Relaxed structures: ScInGa2O6

Biaxial strain was applied to ScInGa2O6 in the (0001) plane. Positive strain is tensile. The atoms and the rest of the lattice relaxed, so that the only stress is the imposed one.

ScInGa2O6 (R3), +0.75% biaxial strain in the (0001) plane, relaxed in PBEsol (VASP):
{"group": "R3", "cell": {"a": 5.26, "c": 13.692}, "sites": [["Ga", "3a", 0, 0, 0.1459], ["Ga", "3a", 0, 0, 0.6436], ["In", "3a", 0, 0, 0.3632], ["O", "9b", 0.0174, 0.3777, 0.9135], ["O", "9b", 0.0227, 0.6324, 0.4155], ["Sc", "3a", 0, 0, 0.8603]]}

ScInGa2O6 (R3), +1.5% biaxial strain in the (0001) plane, relaxed in PBEsol (VASP):
{"group": "R3", "cell": {"a": 5.299, "c": 13.602}, "sites": [["Ga", "3a", 0, 0, 0.1455], ["Ga", "3a", 0, 0, 0.643], ["In", "3a", 0, 0, 0.3637], ["O", "9b", 0.0175, 0.3777, 0.9134], ["O", "9b", 0.023, 0.6328, 0.4156], ["Sc", "3a", 0, 0, 0.8607]]}

ScInGa2O6 (R3), +2.25% biaxial strain in the (0001) plane, relaxed in PBEsol (VASP):
{"group": "R3", "cell": {"a": 5.338, "c": 13.516}, "sites": [["Ga", "3a", 0, 0, 0.3576], ["Ga", "3a", 0, 0, 0.855], ["In", "3a", 0, 0, 0.6359], ["O", "9b", 0.0443, 0.3509, 0.4199], ["O", "9b", 0.0565, 0.7, 0.9177], ["Sc", "3a", 0, 0, 0.1389]]}

ScInGa2O6 (R3), +2.25% biaxial strain in the (0001) plane, other dimensions held, relaxed in PBEsol (VASP):
{"group": "R3", "cell": {"a": 5.338, "c": 13.785}, "sites": [["Ga", "3a", 0, 0, 0.3576], ["Ga", "3a", 0, 0, 0.8551], ["In", "3a", 0, 0, 0.6379], ["O", "9b", 0.043, 0.3508, 0.4192], ["O", "9b", 0.0554, 0.699, 0.917], ["Sc", "3a", 0, 0, 0.1408]]}
